Computed properties of W5Ru3 (Cmmm)

W5Ru3 was built from Ta5Ru3 (Cmmm) by replacing Ta by W.

Method
The geometry is from r2SCAN (our DFT code, 500 eV cutoff) under symmetry constraints. Values from the hybrid HSE06 (our DFT code), PBEsol (our DFT code) and the machine-learned potential PET-OMat-S follow a separate relaxation.

Computing times, on virtual CPUs of a shared AMD EPYC server
Method | k-points | One run
r2SCAN (our DFT code) | 7×7×8 | 41 s on 1 CPU
r2SCAN (VASP) | 7×7×8 | not given
PBEsol (our DFT code) | 7×7×8 | 37 s on 1 CPU
SCAN (VASP) | 7×7×8 | not given
SCAN+rVV10 (VASP) | 7×7×8 | not given
HSE06 (our DFT code) | 6×6×7 | 47 s on 6 CPUs
PET-OMat-S | n/a | under 1 s on 1 CPU
PBEsol+DMFT (w2dynamics) | 8×6×6 | not given
One run is the wall time to compute the 8-atom cell from scratch, at fixed geometry with those k-points, plus any analysis of its bands, orbitals and charges, which differs between methods. DMFT's k-points and times are for primitive cells, which can have fewer atoms, and one run covers its bands and all the iterations of its loop.

The cell's proportions changed by 79% as it relaxed. HSE06 tends to make a metal's bands too wide and its moments too large, so a GGA is often nearer to measurement. The density of states is a broadened average over interpolated bands, and can be 20% or more from the value at the Fermi level itself.

Structure
The crystal is orthorhombic (Cmmm). Its primitive cell in POSCAR format:
W5Ru3
1.0
4.2446 -3.3193 0
4.2446 3.3193 0
0 0 4.2978
Ru W
3 5
Direct
0.5 0.5 0
0.7831 0.2169 0.5
0.2169 0.7831 0.5
0 0 0
0 0.5 0
0.5 0 0
0.287 0.287 0.5
0.713 0.713 0.5

Properties
Property | r2SCAN | HSE06 | PBEsol | PET-OMat-S
Formation energy (eV/atom) | 0.105 | 0.079 | 0.100 | 0.108
Volume per atom (Å³) | 15.14 | 15.00 | 14.94 | 15.42
Bulk modulus (GPa) | n/a | 325 | 320 | 286
Density of states at E_F (states/eV per atom) | 0.54 | 0.34 | 0.59 | n/a
Shear modulus (GPa) | n/a | 150 | 126 | 112
Debye temperature from elasticity (K) | n/a | 401 | 369 | 349
Highest phonon at Γ (cm⁻¹) | n/a | 249 | 234 | 224

It has no band gap in r2SCAN, and the states at the Fermi level are mainly W d and Ru d. It has none in HSE06 either. Dynamical mean-field theory (PBEsol+DMFT in w2dynamics; U = 4.7 eV and J = 0.62 eV on Ru d) describes the paramagnet at 600 K. Such results depend on U and J. The paramagnet is a Fermi liquid. It has a mass enhancement of 1.1 and no large unscreened d moment.

Stability
At 0 K, HSE06 finds no imaginary vibration at the zone centre. In r2SCAN it is unstable against its elements.